Relaxed structures: Tl6SI4

In Tl6SI4, one I atom in 16 was replaced by Cl, Br or Te. All runs used one cell of 44 atoms, in which the atoms and the lattice relaxed.

Cl substituting for I in Tl6SI4 (P4/mnc), 1 in 16, relaxed in r2SCAN:
{"group": "C2", "cell": {"a": 23.331, "b": 13.206, "c": 13.078, "beta": 123.21}, "sites": [["Cl", "2b", 0, 0.3115, 0.5], ["I", "2a", 0, 0.455, 0], ["I", "2a", 0, 0.7891, 0], ["I", "2b", 0, 0.9634, 0.5], ["I", "4c", 0.0005, 0.1255, 0.8336], ["I", "4c", 0.0006, 0.6262, 0.6655], ["I", "4c", 0.245, 0.1178, 0.417], ["I", "4c", 0.2492, 0.2909, 0.7524], ["I", "4c", 0.2496, 0.9596, 0.7471], ["I", "4c", 0.2497, 0.1254, 0.0862], ["S", "4c", 0.1232, 0.3748, 0.3769], ["S", "4c", 0.1251, 0.8753, 0.8739], ["Tl", "4c", 0.0232, 0.876, 0.2724], ["Tl", "4c", 0.024, 0.3733, 0.7608], ["Tl", "4c", 0.117, 0.1777, 0.4812], ["Tl", "4c", 0.1218, 0.4751, 0.5797], ["Tl", "4c", 0.1245, 0.5773, 0.2734], ["Tl", "4c", 0.1246, 0.2716, 0.1728], ["Tl", "4c", 0.1247, 0.9764, 0.0801], ["Tl", "4c", 0.125, 0.6705, 0.9766], ["Tl", "4c", 0.1256, 0.7745, 0.6693], ["Tl", "4c", 0.1267, 0.0786, 0.7756], ["Tl", "4c", 0.2266, 0.3755, 0.98], ["Tl", "4c", 0.2277, 0.8684, 0.4772]]}

Cl substituting for I in Tl6SI4 (P4/mnc), 1 in 16, relaxed in PBEsol:
{"group": "C2", "cell": {"a": 22.748, "b": 12.827, "c": 12.702, "beta": 123.14}, "sites": [["Cl", "2b", 0, 0.3093, 0.5], ["I", "2a", 0, 0.4569, 0], ["I", "2a", 0, 0.7868, 0], ["I", "2b", 0, 0.9643, 0.5], ["I", "4c", 0.0002, 0.1251, 0.1652], ["I", "4c", 0.0006, 0.6261, 0.664], ["I", "4c", 0.2448, 0.1177, 0.4153], ["I", "4c", 0.2492, 0.9618, 0.7467], ["I", "4c", 0.2496, 0.1254, 0.088], ["I", "4c", 0.2498, 0.2895, 0.7526], ["S", "4c", 0.124, 0.3754, 0.3765], ["S", "4c", 0.125, 0.875, 0.8738], ["Tl", "4c", 0.0257, 0.373, 0.7638], ["Tl", "4c", 0.0257, 0.8754, 0.2749], ["Tl", "4c", 0.1172, 0.1749, 0.4822], ["Tl", "4c", 0.1227, 0.4762, 0.5832], ["Tl", "4c", 0.1241, 0.9768, 0.0834], ["Tl", "4c", 0.1246, 0.5816, 0.2725], ["Tl", "4c", 0.1252, 0.6664, 0.9772], ["Tl", "4c", 0.1252, 0.2715, 0.1692], ["Tl", "4c", 0.1256, 0.7737, 0.6655], ["Tl", "4c", 0.1263, 0.0821, 0.775], ["Tl", "4c", 0.2244, 0.3757, 0.9775], ["Tl", "4c", 0.2248, 0.868, 0.4748]]}

Br substituting for I in Tl6SI4 (P4/mnc), 1 in 16, relaxed in r2SCAN:
{"group": "C2", "cell": {"a": 23.443, "b": 13.197, "c": 13.123, "beta": 123.5}, "sites": [["Br", "2b", 0, 0.3018, 0.5], ["I", "2a", 0, 0.4563, 0], ["I", "2a", 0, 0.79, 0], ["I", "2b", 0, 0.9624, 0.5], ["I", "4c", 0.0003, 0.6259, 0.6656], ["I", "4c", 0.0003, 0.1254, 0.8339], ["I", "4c", 0.2468, 0.1199, 0.4165], ["I", "4c", 0.2495, 0.291, 0.7515], ["I", "4c", 0.2497, 0.9594, 0.7481], ["I", "4c", 0.2499, 0.1255, 0.0854], ["S", "4c", 0.124, 0.3747, 0.3761], ["S", "4c", 0.125, 0.8755, 0.8742], ["Tl", "4c", 0.023, 0.8758, 0.2726], ["Tl", "4c", 0.0234, 0.374, 0.7661], ["Tl", "4c", 0.1199, 0.1749, 0.4796], ["Tl", "4c", 0.1232, 0.4758, 0.5792], ["Tl", "4c", 0.1248, 0.5777, 0.2734], ["Tl", "4c", 0.1248, 0.9768, 0.0795], ["Tl", "4c", 0.1249, 0.272, 0.1723], ["Tl", "4c", 0.125, 0.6711, 0.9766], ["Tl", "4c", 0.1253, 0.7741, 0.67], ["Tl", "4c", 0.1259, 0.0792, 0.7743], ["Tl", "4c", 0.2269, 0.3756, 0.979], ["Tl", "4c", 0.2275, 0.8704, 0.4773]]}

Br substituting for I in Tl6SI4 (P4/mnc), 1 in 16, relaxed in PBEsol:
{"group": "C2", "cell": {"a": 22.854, "b": 12.816, "c": 12.744, "beta": 123.42}, "sites": [["Br", "2b", 0, 0.3001, 0.5], ["I", "2a", 0, 0.4583, 0], ["I", "2a", 0, 0.788, 0], ["I", "2b", 0, 0.9637, 0.5], ["I", "4c", 0.0001, 0.1252, 0.1647], ["I", "4c", 0.0003, 0.6258, 0.664], ["I", "4c", 0.2466, 0.1198, 0.4146], ["I", "4c", 0.2495, 0.9615, 0.748], ["I", "4c", 0.2498, 0.1254, 0.0872], ["I", "4c", 0.2499, 0.2895, 0.7517], ["S", "4c", 0.1244, 0.3751, 0.3759], ["S", "4c", 0.1249, 0.8753, 0.8741], ["Tl", "4c", 0.0254, 0.3738, 0.7688], ["Tl", "4c", 0.0255, 0.8754, 0.2751], ["Tl", "4c", 0.1202, 0.1717, 0.4804], ["Tl", "4c", 0.1238, 0.4766, 0.5829], ["Tl", "4c", 0.1245, 0.9773, 0.083], ["Tl", "4c", 0.1248, 0.5818, 0.2726], ["Tl", "4c", 0.1251, 0.6672, 0.9772], ["Tl", "4c", 0.1252, 0.7735, 0.6662], ["Tl", "4c", 0.1252, 0.2718, 0.1686], ["Tl", "4c", 0.1257, 0.0827, 0.7738], ["Tl", "4c", 0.2246, 0.3756, 0.9765], ["Tl", "4c", 0.2248, 0.8701, 0.475]]}

Te substituting for I in Tl6SI4 (P4/mnc), 1 in 16, spin-polarized, relaxed in r2SCAN:
{"group": "C2", "cell": {"a": 23.527, "b": 13.182, "c": 13.117, "beta": 123.67}, "sites": [["I", "2a", 0, 0.453, 0], ["I", "2a", 0, 0.7892, 0], ["I", "2b", 0, 0.9554, 0.5], ["I", "4c", 0.0022, 0.1219, 0.1696], ["I", "4c", 0.0034, 0.6202, 0.6696], ["I", "4c", 0.2465, 0.1297, 0.0793], ["I", "4c", 0.2473, 0.6302, 0.5791], ["I", "4c", 0.2494, 0.9605, 0.7479], ["I", "4c", 0.2495, 0.2929, 0.7514], ["S", "4c", 0.1256, 0.3764, 0.3762], ["S", "4c", 0.1257, 0.8756, 0.8752], ["Te", "2b", 0, 0.2971, 0.5], ["Tl", "4c", 0.0173, 0.3674, 0.7518], ["Tl", "4c", 0.022, 0.8712, 0.2724], ["Tl", "4c", 0.1216, 0.4761, 0.5793], ["Tl", "4c", 0.1226, 0.0787, 0.7691], ["Tl", "4c", 0.1229, 0.579, 0.2697], ["Tl", "4c", 0.1242, 0.1717, 0.483], ["Tl", "4c", 0.1244, 0.9775, 0.0783], ["Tl", "4c", 0.1261, 0.272, 0.1724], ["Tl", "4c", 0.1269, 0.6712, 0.9796], ["Tl", "4c", 0.1274, 0.7715, 0.6721], ["Tl", "4c", 0.2259, 0.3799, 0.9764], ["Tl", "4c", 0.2269, 0.8792, 0.4741]]}

Te substituting for I in Tl6SI4 (P4/mnc), 1 in 16, spin-polarized, relaxed in PBEsol:
{"group": "C2", "cell": {"a": 22.822, "b": 12.776, "c": 12.705, "beta": 123.52}, "sites": [["I", "2a", 0, 0.4532, 0], ["I", "2a", 0, 0.7864, 0], ["I", "2b", 0, 0.9584, 0.5], ["I", "4c", 0.0017, 0.1227, 0.1656], ["I", "4c", 0.0022, 0.6224, 0.6653], ["I", "4c", 0.2464, 0.1303, 0.082], ["I", "4c", 0.2477, 0.6267, 0.5816], ["I", "4c", 0.2492, 0.9632, 0.7482], ["I", "4c", 0.2496, 0.7897, 0.2482], ["S", "4c", 0.1257, 0.8758, 0.8751], ["S", "4c", 0.1258, 0.3758, 0.3754], ["Te", "2b", 0, 0.2917, 0.5], ["Tl", "4c", 0.0224, 0.3697, 0.7615], ["Tl", "4c", 0.0247, 0.8724, 0.2747], ["Tl", "4c", 0.1203, 0.4725, 0.5819], ["Tl", "4c", 0.1219, 0.1705, 0.4801], ["Tl", "4c", 0.1221, 0.0862, 0.7671], ["Tl", "4c", 0.1232, 0.5825, 0.2697], ["Tl", "4c", 0.1244, 0.9774, 0.083], ["Tl", "4c", 0.1263, 0.667, 0.9778], ["Tl", "4c", 0.127, 0.7714, 0.6667], ["Tl", "4c", 0.1272, 0.2711, 0.1691], ["Tl", "4c", 0.2236, 0.3805, 0.9737], ["Tl", "4c", 0.2241, 0.8774, 0.4725]]}
